Relaxed structures: SiC

In SiC, every Si atom was replaced by Zr, Sn or Hf. Each began in the structure of SiC, and the atoms and the lattice relaxed within its symmetry.

SiC (F-43m), relaxed in optB88-vdW (SIESTA):
{"group": "F-43m", "cell": {"a": 4.413}, "sites": [["C", "4a", 0, 0, 0], ["Si", "4c", 0.25, 0.25, 0.25]]}

ZrC (F-43m), relaxed in r2SCAN (VASP):
{"group": "F-43m", "cell": {"a": 5.09}, "sites": [["C", "4a", 0, 0, 0], ["Zr", "4c", 0.25, 0.25, 0.25]]}

ZrC (F-43m), relaxed in optB88-vdW (SIESTA):
{"group": "F-43m", "cell": {"a": 5.099}, "sites": [["C", "4a", 0, 0, 0], ["Zr", "4c", 0.25, 0.25, 0.25]]}

SnC (F-43m), relaxed in PBE (Quantum ESPRESSO):
{"group": "F-43m", "cell": {"a": 5.094}, "sites": [["C", "4a", 0, 0, 0], ["Sn", "4c", 0.25, 0.25, 0.25]]}

SnC (F-43m), relaxed in optB88-vdW (SIESTA):
{"group": "F-43m", "cell": {"a": 5.143}, "sites": [["C", "4a", 0, 0, 0], ["Sn", "4c", 0.25, 0.25, 0.25]]}

HfC (F-43m), relaxed in r2SCAN (VASP):
{"group": "F-43m", "cell": {"a": 5.021}, "sites": [["C", "4a", 0, 0, 0], ["Hf", "4c", 0.25, 0.25, 0.25]]}

HfC (F-43m), relaxed in optB88-vdW (SIESTA):
{"group": "F-43m", "cell": {"a": 5.042}, "sites": [["C", "4a", 0, 0, 0], ["Hf", "4c", 0.25, 0.25, 0.25]]}
